Relaxed structures: MgAg

One point defect at a time was put into MgAg: Ag-on-Mg antisite; Ag vacancy; C interstitial. The perfect cell has 32 atoms. Its lattice was held, and the atoms relaxed.

A neutral Ag-on-Mg antisite in MgAg (R-3m), 32-atom cell, relaxed in PBEsol (Quantum ESPRESSO):
{"group": "R-3m", "cell": {"a": 12.054, "c": 13.799}, "sites": [["Ag", "3a", 0, 0, 0], ["Ag", "3b", 0, 0, 0.5], ["Ag", "9d", 0, 0.5, 0.5], ["Ag", "18g", 0, 0.2516, 0.5], ["Ag", "18h", 0.0826, 0.1653, 0.1687], ["Mg", "9e", 0, 0.5, 0], ["Mg", "18f", 0, 0.2439, 0], ["Mg", "18h", 0.0841, 0.1682, 0.6656]]}

A neutral Ag vacancy in MgAg (R-3m), 32-atom cell, relaxed in PBEsol (Quantum ESPRESSO):
{"group": "R-3m", "cell": {"a": 12.054, "c": 13.799}, "sites": [["Ag", "9d", 0, 0.5, 0.5], ["Ag", "18g", 0, 0.2531, 0.5], ["Ag", "18h", 0.0826, 0.1652, 0.1681], ["Mg", "3a", 0, 0, 0], ["Mg", "9e", 0, 0.5, 0], ["Mg", "18f", 0, 0.25, 0], ["Mg", "18h", 0.0833, 0.1666, 0.6614]]}

A neutral C interstitial in MgAg (R-3m), 32-atom cell, relaxed in PBEsol (Quantum ESPRESSO):
{"group": "R3m", "cell": {"a": 12.054, "c": 13.799}, "sites": [["Ag", "3a", 0, 0, 0.495], ["Ag", "9b", 0.0008, 0.5004, 0.5012], ["Ag", "9b", 0.082, 0.1639, 0.1656], ["Ag", "9b", 0.181, 0.0905, 0.8348], ["Ag", "18c", 0.086, 0.4154, 0.1674], ["C", "3a", 0, 0, 0.7534], ["Mg", "3a", 0, 0, 0.9922], ["Mg", "9b", 0.0028, 0.5014, 0.0009], ["Mg", "9b", 0.0833, 0.1667, 0.6635], ["Mg", "9b", 0.1684, 0.0842, 0.3328], ["Mg", "18c", 0.0832, 0.4156, 0.6681]]}
